Relaxed structures: SiC

In SiC, every Si atom was replaced by Ge or Sn. Each began in the structure of SiC, and the atoms and the lattice relaxed within its symmetry.

SiC (P63/mmc), unstable to distortion according to a learned potential, relaxed in r2SCAN+rVV10 (VASP):
{"group": "P6_3/mmc", "cell": {"a": 3.078, "c": 7.207}, "sites": [["C", "2c", "1/3", "2/3", 0.25], ["Si", "2b", 0, 0, 0.25]]}

GeC (P63/mmc), relaxed in r2SCAN+rVV10 (VASP):
{"group": "P6_3/mmc", "cell": {"a": 3.215, "c": 7.198}, "sites": [["C", "2c", "1/3", "2/3", 0.25], ["Ge", "2b", 0, 0, 0.25]]}

SnC (P63/mmc), unstable to distortion according to a learned potential, relaxed in r2SCAN+rVV10 (VASP):
{"group": "P6_3/mmc", "cell": {"a": 3.573, "c": 7.465}, "sites": [["C", "2c", "1/3", "2/3", 0.25], ["Sn", "2b", 0, 0, 0.25]]}
